Relaxed structures: Zn4SeTe3

In Zn4SeTe3, a fraction x of the Te atoms was replaced by S. Every composition used one cell of 8 atoms with 3 of these sites, and the atoms and the lattice relaxed.

Zn4SeTe3 (Cm), relaxed in PBEsol (VASP):
{"group": "Cm", "cell": {"a": 15.638, "b": 4.214, "c": 7.278, "beta": 117.71}, "sites": [["Se", "2a", 0.3123, 0, 0.9786], ["Te", "2a", 0.0601, 0, 0.3909], ["Te", "2a", 0.0665, 0.5, 0.8997], ["Te", "2a", 0.3126, 0.5, 0.4818], ["Zn", "2a", 0.0002, 0, 0.668], ["Zn", "2a", 0.2504, 0, 0.5973], ["Zn", "2a", 0.2566, 0.5, 0.0789], ["Zn", "2a", 0.4912, 0, 0.155]]}

Zn4SeTe3 (Cm), relaxed in BEEF-vdW (VASP):
{"group": "Cm", "cell": {"a": 16.058, "b": 4.324, "c": 7.468, "beta": 117.7}, "sites": [["Se", "2a", 0.3124, 0, 0.9782], ["Te", "2a", 0.0603, 0, 0.3916], ["Te", "2a", 0.0661, 0.5, 0.8995], ["Te", "2a", 0.3129, 0.5, 0.4816], ["Zn", "2a", 0.0003, 0, 0.668], ["Zn", "2a", 0.2507, 0, 0.5966], ["Zn", "2a", 0.2559, 0.5, 0.0782], ["Zn", "2a", 0.4914, 0, 0.1562]]}

Zn4SeTe3 (Cm), relaxed in r2SCAN (GPAW):
{"group": "Cm", "cell": {"a": 15.695, "b": 4.228, "c": 7.303, "beta": 117.71}, "sites": [["Se", "2a", 0.3124, 0, 0.9784], ["Te", "2a", 0.0602, 0, 0.3913], ["Te", "2a", 0.0663, 0.5, 0.8994], ["Te", "2a", 0.3127, 0.5, 0.4819], ["Zn", "2a", 0.0002, 0, 0.668], ["Zn", "2a", 0.2505, 0, 0.5969], ["Zn", "2a", 0.2563, 0.5, 0.0787], ["Zn", "2a", 0.4914, 0, 0.1555]]}

Zn4SeTe3 (Cm), relaxed in LDA (SIESTA):
{"group": "Cm", "cell": {"a": 15.393, "b": 4.183, "c": 7.205, "beta": 117.88}, "sites": [["Se", "2a", 0.312, 0, 0.9796], ["Te", "2a", 0.0587, 0, 0.3881], ["Te", "2a", 0.067, 0.5, 0.8983], ["Te", "2a", 0.3115, 0.5, 0.4827], ["Zn", "2a", 0.0005, 0, 0.6683], ["Zn", "2a", 0.2501, 0, 0.599], ["Zn", "2a", 0.2585, 0.5, 0.0811], ["Zn", "2a", 0.4917, 0, 0.1529]]}

Zn4SeTe2S (Cm), relaxed in PBEsol (VASP):
{"group": "Cm", "cell": {"a": 15.162, "b": 4.096, "c": 7.053, "beta": 117.66}, "sites": [["S", "2a", 0.0586, 0, 0.7257], ["Se", "2a", 0.3184, 0, 0.653], ["Te", "2a", 0.0664, 0.5, 0.2363], ["Te", "2a", 0.3081, 0.5, 0.1345], ["Zn", "2a", 0.0013, 0, 0.356], ["Zn", "2a", 0.0034, 0.5, 0.8203], ["Zn", "2a", 0.2351, 0, 0.885], ["Zn", "2a", 0.2588, 0.5, 0.4393]]}

Zn4SeTe2S (Cm), relaxed in BEEF-vdW (VASP):
{"group": "Cm", "cell": {"a": 15.558, "b": 4.198, "c": 7.232, "beta": 117.7}, "sites": [["S", "2a", 0.059, 0, 0.7248], ["Se", "2a", 0.3178, 0, 0.6526], ["Te", "2a", 0.0663, 0.5, 0.2352], ["Te", "2a", 0.3087, 0.5, 0.1362], ["Zn", "2a", 0.0021, 0, 0.3557], ["Zn", "2a", 0.0024, 0.5, 0.8189], ["Zn", "2a", 0.2355, 0, 0.8883], ["Zn", "2a", 0.2583, 0.5, 0.4383]]}

Zn4SeTe2S (Cm), relaxed in r2SCAN (GPAW):
{"group": "Cm", "cell": {"a": 15.22, "b": 4.11, "c": 7.075, "beta": 117.67}, "sites": [["S", "2a", 0.0588, 0, 0.3922], ["Se", "2a", 0.3182, 0, 0.984], ["Te", "2a", 0.0663, 0.5, 0.8961], ["Te", "2a", 0.3082, 0.5, 0.4813], ["Zn", "2a", 0.0013, 0, 0.6472], ["Zn", "2a", 0.0031, 0.5, 0.1859], ["Zn", "2a", 0.2356, 0, 0.5851], ["Zn", "2a", 0.2584, 0.5, 0.0782]]}

Zn4SeTe2S (Cm), relaxed in LDA (SIESTA):
{"group": "Cm", "cell": {"a": 14.932, "b": 4.065, "c": 6.961, "beta": 117.79}, "sites": [["S", "2a", 0.0577, 0, 0.387], ["Se", "2a", 0.3196, 0, 0.9877], ["Te", "2a", 0.0662, 0.5, 0.8923], ["Te", "2a", 0.3063, 0.5, 0.4835], ["Zn", "2a", 0.0008, 0, 0.6417], ["Zn", "2a", 0.0055, 0.5, 0.1881], ["Zn", "2a", 0.2337, 0, 0.5895], ["Zn", "2a", 0.2602, 0.5, 0.0803]]}

Zn4SeTeS2 (Cm), relaxed in PBEsol (VASP):
{"group": "Cm", "cell": {"a": 14.687, "b": 3.968, "c": 6.847, "beta": 117.71}, "sites": [["S", "2a", 0.1814, 0, 0.8481], ["S", "2a", 0.4391, 0, 0.7729], ["Se", "2a", 0.1943, 0.5, 0.3651], ["Te", "2a", 0.4343, 0.5, 0.2646], ["Zn", "2a", 0.0005, 0, 0.6855], ["Zn", "2a", 0.0084, 0.5, 0.1532], ["Zn", "2a", 0.2365, 0.5, 0.0572], ["Zn", "2a", 0.2556, 0, 0.6034]]}

Zn4SeTeS2 (Cm), relaxed in r2SCAN (GPAW):
{"group": "Cm", "cell": {"a": 14.74, "b": 3.981, "c": 6.867, "beta": 117.74}, "sites": [["S", "2a", 0.0608, 0.5, 0.227], ["S", "2a", 0.3184, 0.5, 0.1515], ["Se", "2a", 0.3063, 0, 0.6356], ["Te", "2a", 0.0656, 0, 0.7354], ["Zn", "2a", 0.2445, 0.5, 0.3974], ["Zn", "2a", 0.263, 0, 0.9417], ["Zn", "2a", 0.4921, 0, 0.8467], ["Zn", "2a", 0.4992, 0.5, 0.3147]]}

Zn4SeTeS2 (Cm), relaxed in LDA (SIESTA):
{"group": "Cm", "cell": {"a": 14.449, "b": 3.933, "c": 6.765, "beta": 117.67}, "sites": [["S", "2a", 0.0613, 0.5, 0.2316], ["S", "2a", 0.3192, 0.5, 0.1484], ["Se", "2a", 0.3041, 0, 0.6298], ["Te", "2a", 0.065, 0, 0.7384], ["Zn", "2a", 0.0003, 0, 0.3158], ["Zn", "2a", 0.2446, 0.5, 0.3905], ["Zn", "2a", 0.2647, 0, 0.9427], ["Zn", "2a", 0.4908, 0, 0.853]]}

Zn4SeS3 (Cm), relaxed in PBEsol (VASP):
{"group": "Cm", "cell": {"a": 14.228, "b": 3.835, "c": 6.637, "beta": 117.8}, "sites": [["S", "2a", 0.0598, 0.5, 0.8923], ["S", "2a", 0.0647, 0, 0.3985], ["S", "2a", 0.3131, 0.5, 0.4791], ["Se", "2a", 0.3133, 0, 0.9809], ["Zn", "2a", 0.0058, 0.5, 0.1741], ["Zn", "2a", 0.2441, 0.5, 0.0867], ["Zn", "2a", 0.2495, 0, 0.5739], ["Zn", "2a", 0.4996, 0.5, 0.6646]]}

Zn4SeS3 (Cm), relaxed in BEEF-vdW (VASP):
{"group": "Cm", "cell": {"a": 14.552, "b": 3.918, "c": 6.784, "beta": 117.79}, "sites": [["S", "2a", 0.0602, 0.5, 0.8929], ["S", "2a", 0.0647, 0, 0.3983], ["S", "2a", 0.3131, 0.5, 0.479], ["Se", "2a", 0.3132, 0, 0.9805], ["Zn", "2a", 0.0053, 0.5, 0.1736], ["Zn", "2a", 0.2447, 0.5, 0.0872], ["Zn", "2a", 0.2493, 0, 0.5737], ["Zn", "2a", 0.4995, 0.5, 0.6648]]}

Zn4SeS3 (Cm), relaxed in r2SCAN (GPAW):
{"group": "Cm", "cell": {"a": 14.269, "b": 3.845, "c": 6.656, "beta": 117.8}, "sites": [["S", "2a", 0.0601, 0.5, 0.2275], ["S", "2a", 0.0647, 0, 0.731], ["S", "2a", 0.313, 0.5, 0.147], ["Se", "2a", 0.3133, 0, 0.6456], ["Zn", "2a", 0.0056, 0.5, 0.8375], ["Zn", "2a", 0.2444, 0.5, 0.4022], ["Zn", "2a", 0.2495, 0, 0.9247], ["Zn", "2a", 0.4995, 0.5, 0.3345]]}

Zn4SeS3 (Cm), relaxed in LDA (SIESTA):
{"group": "Cm", "cell": {"a": 14.046, "b": 3.792, "c": 6.562, "beta": 117.83}, "sites": [["S", "2a", 0.0593, 0.5, 0.2273], ["S", "2a", 0.0646, 0, 0.7308], ["S", "2a", 0.3131, 0.5, 0.1466], ["Se", "2a", 0.3134, 0, 0.6458], ["Zn", "2a", 0.007, 0.5, 0.8389], ["Zn", "2a", 0.2436, 0.5, 0.3992], ["Zn", "2a", 0.2493, 0, 0.9262], ["Zn", "2a", 0.4997, 0.5, 0.3351]]}
